Relaxed structures: MgCN2

In MgCN2, a fraction x of the Mg atoms was replaced by Cd. Every composition used one cell of 12 atoms with 3 of these sites, and the atoms and the lattice relaxed.

MgCN2 (C2/m), relaxed in LDA (SIESTA):
{"group": "C2/m", "cell": {"a": 5.582, "b": 3.222, "c": 5.084, "beta": 111.62}, "sites": [["C", "2d", 0, 0.5, 0.5], ["Mg", "2a", 0, 0, 0], ["N", "4i", 0.0873, 0.5, 0.7637]]}

Mg2CdC3N6 (C2/m), relaxed in LDA (SIESTA):
{"group": "C2/m", "cell": {"a": 5.722, "b": 9.913, "c": 5.111, "beta": 110.98}, "sites": [["C", "2d", 0, 0.5, 0.5], ["C", "4h", 0, 0.1749, 0.5], ["Cd", "2a", 0, 0, 0], ["Mg", "4g", 0, 0.3336, 0], ["N", "4i", 0.0717, 0.5, 0.7613], ["N", "8j", 0.1006, 0.176, 0.7609]]}

CdCN2 (C2/m), relaxed in LDA (SIESTA):
{"group": "C2/m", "cell": {"a": 6.025, "b": 3.478, "c": 5.239, "beta": 112.57}, "sites": [["C", "2d", 0, 0.5, 0.5], ["Cd", "2a", 0, 0, 0], ["N", "4i", 0.0862, 0.5, 0.759]]}
